Computed properties of BiSb5Se6Te3 (P3m1)

The starting structure is that of Sb2Se2Te (R-3m), with 1/6 of the Sb replaced by Bi in one ordered arrangement.

VASP relaxed the cell in HSE06+D3, with PBE PAW potentials (Se, Sb_GW, Te_GW, Bi_d), a 450 eV cutoff, Gaussian smearing of 0.1 eV, 25% exact exchange screened at 0.2 1/Å, and energies, forces and stresses corrected to twice the k-points along each axis by r2SCAN's change. That geometry also served for r2SCAN (VASP). A copy was also relaxed with r2SCAN+D3(BJ) (VASP).

Computing times, on virtual CPUs of a shared Intel Xeon server
Method | k-points | One run
HSE06+D3 (VASP) | 4×4×1 | 8.7 min on 16 CPUs
r2SCAN+D3(BJ) (VASP) | 10×10×1 | 6.6 min on 4 CPUs
r2SCAN (VASP) | 10×10×1 | 35 min on 2 CPUs
TM (VASP) | 10×10×1 | 6.7 min on 2 CPUs
B1WC (VASP) | 5×5×1 | 6.8 min on 16 CPUs
One run is the wall time to compute the 15-atom cell from scratch, at fixed geometry with those k-points, plus any analysis of its bands, orbitals and charges, which differs between methods. Semilocal runs correct the energies, forces and stresses of HSE06+D3 (VASP) for a coarse k-mesh, and a single run's time leaves them out.

Spin-orbit coupling is left out of the properties listed below, though the crystal holds Bi, Sb and Te. HSE06+D3 (VASP): In tests on layered crystals, this functional mostly had a layer's own lattice within 1%, but put the layers 2 to 3% too far apart. The HSE06+D3 k-mesh is coarse, which can put its gap about 0.05 eV off.

Property | HSE06+D3 | r2SCAN+D3(BJ) | r2SCAN
Band gap (eV) | 0.90 | 0.56 | 0.66
Formation energy (eV/atom) | n/a | −0.221 | n/a
Volume per atom (Å³) | 29.04 | 29.10 | n/a
Harmonic-mean electron mass (m_e) | n/a | 0.120 | n/a

In HSE06+D3 the valence edge is mainly Se p. Rev-vdW-DF2 in the program VASP disagrees on the band gap, giving 0.21 eV.

The crystal is trigonal, P3m1 (No. 156), with a = 4.111 Å, c = 29.765 Å. Its sites are Se 1a (0, 0, 0.2167), 1a (0, 0, 0.7843), 1c (2/3, 1/3, 0.5480), 1c (2/3, 1/3, 0.1216), 1b (1/3, 2/3, 0.8792), 1b (1/3, 2/3, 0.4530); Sb 1a (0, 0, 0.5976), 1a (0, 0, 0.4034), 1c (2/3, 1/3, 0.9283), 1c (2/3, 1/3, 0.7348), 1b (1/3, 2/3, 0.2662); Te 1a (0, 0, 0.9965), 1c (2/3, 1/3, 0.3348), 1b (1/3, 2/3, 0.6662); Bi 1b (1/3, 2/3, 0.0694).